Relaxed structures: Mn2V2O7

One point defect at a time was put into Mn2V2O7: O vacancy (2-fold site); V vacancy. The perfect cell has 33 atoms. Its lattice was held, and the atoms relaxed.

A neutral V vacancy in Mn2V2O7 (C2/m), 33-atom cell, spin-polarized, not the ground state, relaxed in PBE:
32
Lattice="-5.3303 0 -4.9431 -4.3301 -4.37 4.9197 -4.3301 4.37 4.9197" pbc="T T T"
O -8.206 -3.01 -1.434
O -2.429 0.132 -1.178
O -6.525 -0.422 -0.303
V -7.964 -0.168 0.342
V -1.685 -0.017 0.431
O -8.003 1.363 1.204
O -10.513 0.045 1.255
O -8.273 -1.474 1.527
O -3.233 0.11 1.459
O -5.748 -2.79 1.625
O -5.218 3.092 1.586
Mn -9.7 1.551 2.293
Mn -10.042 -1.573 2.381
Mn -7.042 2.82 2.393
Mn -2.971 -1.353 2.599
Mn -4.046 1.681 2.597
Mn -7.403 -2.687 2.745
O -11.921 -1.564 3.113
O -8.678 2.72 3.161
O -9.098 -2.676 3.458
O -5.979 1.45 3.514
O -3.795 -0.205 3.907
O -9.925 0.292 3.859
O -6.535 -1.225 3.966
V -12.454 -0.225 4.181
O -4.377 3.623 4.485
V -6.252 0.206 4.724
O -7.799 0.619 5.485
V -9.554 0.28 5.601
O -5.303 -3 5.85
O -11.737 -0.218 5.785
O -5.781 2.78 6.447
